Relaxed structures: Zr5CdPb3

In Zr5CdPb3, a fraction x of the Cd atoms was replaced by Zn. Every composition used one cell of 18 atoms with 2 of these sites, and the atoms and the lattice relaxed.

Zr5CdPb3 (P63/mcm), relaxed in BEEF-vdW (VASP):
{"group": "P6_3/mcm", "cell": {"a": 8.945, "c": 6.048}, "sites": [["Cd", "2b", 0, 0, 0], ["Pb", "6g", 0, 0.3776, 0.25], ["Zr", "4d", "1/3", "2/3", 0], ["Zr", "6g", 0, 0.2836, 0.75]]}

Zr10ZnCdPb6 (P-31m), relaxed in PBEsol (GPAW):
{"group": "P-31m", "cell": {"a": 8.721, "c": 5.908}, "sites": [["Cd", "1a", 0, 0, 0], ["Pb", "6k", 0, 0.3819, 0.2449], ["Zn", "1b", 0, 0, 0.5], ["Zr", "2c", "1/3", "2/3", 0], ["Zr", "2d", "1/3", "2/3", 0.5], ["Zr", "6k", 0, 0.2731, 0.7382]]}

Zr10ZnCdPb6 (P-31m), relaxed in BEEF-vdW (VASP):
{"group": "P-31m", "cell": {"a": 8.886, "c": 6.031}, "sites": [["Cd", "1a", 0, 0, 0], ["Pb", "6k", 0, 0.3815, 0.244], ["Zn", "1b", 0, 0, 0.5], ["Zr", "2c", "1/3", "2/3", 0], ["Zr", "2d", "1/3", "2/3", 0.5], ["Zr", "6k", 0, 0.2744, 0.7364]]}

Zr5ZnPb3 (P63/mcm), relaxed in r2SCAN (VASP):
{"group": "P6_3/mcm", "cell": {"a": 8.774, "c": 5.955}, "sites": [["Pb", "6g", 0, 0.3859, 0.25], ["Zn", "2b", 0, 0, 0], ["Zr", "4d", "1/3", "2/3", 0], ["Zr", "6g", 0, 0.2626, 0.75]]}

Zr5ZnPb3 (P63/mcm), relaxed in PBEsol (GPAW):
{"group": "P6_3/mcm", "cell": {"a": 8.678, "c": 5.877}, "sites": [["Pb", "6g", 0, 0.3849, 0.25], ["Zn", "2b", 0, 0, 0], ["Zr", "4d", "1/3", "2/3", 0], ["Zr", "6g", 0, 0.2645, 0.75]]}

Zr5ZnPb3 (P63/mcm), relaxed in BEEF-vdW (VASP):
{"group": "P6_3/mcm", "cell": {"a": 8.84, "c": 5.993}, "sites": [["Pb", "6g", 0, 0.3848, 0.25], ["Zn", "2b", 0, 0, 0], ["Zr", "4d", "1/3", "2/3", 0], ["Zr", "6g", 0, 0.2651, 0.75]]}
